Relaxed structures: TiMoN2

The outermost plane of N on both faces of a (10-10) film of TiMoN2 was replaced by C, P or As. The film has 12 atoms in its cell. They relaxed, at the in-plane lattice that an earlier step gave it.

A (10-10) film of TiMoN2, about 7 Å thick, relaxed in PBEsol:
12
Lattice="2.8316 0 0 0 5.5277 0 0 0 19.5394" pbc="T T F"
N 0 4.159 6.712
Ti 1.416 2.886 7.26
Mo 1.416 5.489 7.44
N 0 1.456 8.052
N 1.416 4.073 8.976
Mo 0 0 9.77
Ti 0 2.764 9.77
N 1.416 1.455 10.563
N 0 4.072 11.487
Mo 1.416 0.038 12.099
Ti 1.416 2.641 12.279
N 0 1.369 12.828

A (10-10) film of TiMoN2, about 7 Å thick, with C for the outermost N, relaxed in PBEsol:
12
Lattice="2.8316 0 0 0 5.5277 0 0 0 19.1165" pbc="T T F"
C 0 4.16 6.472
Ti 1.416 2.802 7.028
Mo 1.416 5.42 7.206
N 0 1.448 7.883
N 1.416 4.07 8.761
Mo 0 0 9.558
Ti 0 2.764 9.558
N 1.416 1.457 10.355
N 0 4.079 11.233
Mo 1.416 0.108 11.91
Ti 1.416 2.726 12.089
C 0 1.368 12.644

A (10-10) film of TiMoN2, about 7 Å thick, with P for the outermost N, relaxed in PBEsol:
12
Lattice="2.8316 0 0 0 5.5277 0 0 0 19.1165" pbc="T T F"
P 0 4.314 5.662
Ti 1.416 2.814 7.093
Mo 1.416 0.053 7.262
N 0 1.491 7.827
N 1.416 4.063 8.7
Mo 0 0 9.558
Ti 0 2.764 9.558
N 1.416 1.464 10.416
N 0 4.036 11.29
Mo 1.416 5.475 11.855
Ti 1.416 2.714 12.023
P 0 1.213 13.455

A (10-10) film of TiMoN2, about 7 Å thick, with As for the outermost N, relaxed in PBEsol:
12
Lattice="2.8316 0 0 0 5.5277 0 0 0 19.1165" pbc="T T F"
As 0 4.307 5.444
Ti 1.416 2.804 7.106
Mo 1.416 0.054 7.263
N 0 1.479 7.824
N 1.416 4.068 8.7
Mo 0 0 9.558
Ti 0 2.764 9.558
N 1.416 1.46 10.416
N 0 4.048 11.292
Mo 1.416 5.474 11.853
Ti 1.416 2.724 12.01
As 0 1.221 13.673
